Relaxed structures: TaMoSi2

In TaMoSi2, every Mo atom was replaced by V, Nb or W. Each began in the structure of TaMoSi2, and the atoms and the lattice relaxed within its symmetry.

TaVSi2 (R-3m), unstable to distortion according to a learned potential, relaxed in PBEsol (GPAW):
{"group": "R-3m", "cell": {"a": 3.558, "c": 16.877}, "sites": [["Si", "6c", 0, 0, 0.2568], ["Ta", "3b", 0, 0, 0.5], ["V", "3a", 0, 0, 0]]}

TaVSi2 (R-3m), unstable to distortion according to a learned potential, relaxed in PBE (VASP):
{"group": "R-3m", "cell": {"a": 3.577, "c": 17.114}, "sites": [["Si", "6c", 0, 0, 0.2565], ["Ta", "3b", 0, 0, 0.5], ["V", "3a", 0, 0, 0]]}

TaNbSi2 (R-3m), unstable to distortion according to a learned potential, relaxed in PBE (VASP):
{"group": "R-3m", "cell": {"a": 3.643, "c": 17.806}, "sites": [["Nb", "3a", 0, 0, 0], ["Si", "6c", 0, 0, 0.2498], ["Ta", "3b", 0, 0, 0.5]]}

TaNbSi2 (R-3m), held on the lattice of TaMoSi2, relaxed in r2SCAN (VASP):
{"group": "R-3m", "cell": {"a": 3.595, "c": 17.373}, "sites": [["Nb", "3a", 0, 0, 0], ["Si", "6c", 0, 0, 0.2498], ["Ta", "3b", 0, 0, 0.5]]}

TaNbSi2 (R-3m), held on the lattice of TaMoSi2, relaxed in PBEsol (GPAW):
{"group": "R-3m", "cell": {"a": 3.598, "c": 17.084}, "sites": [["Nb", "3a", 0, 0, 0], ["Si", "6c", 0, 0, 0.2501], ["Ta", "3b", 0, 0, 0.5]]}

TaNbSi2 (R-3m), held on the lattice of TaMoSi2, relaxed in PBE (VASP):
{"group": "R-3m", "cell": {"a": 3.616, "c": 17.351}, "sites": [["Nb", "3a", 0, 0, 0], ["Si", "6c", 0, 0, 0.25], ["Ta", "3b", 0, 0, 0.5]]}
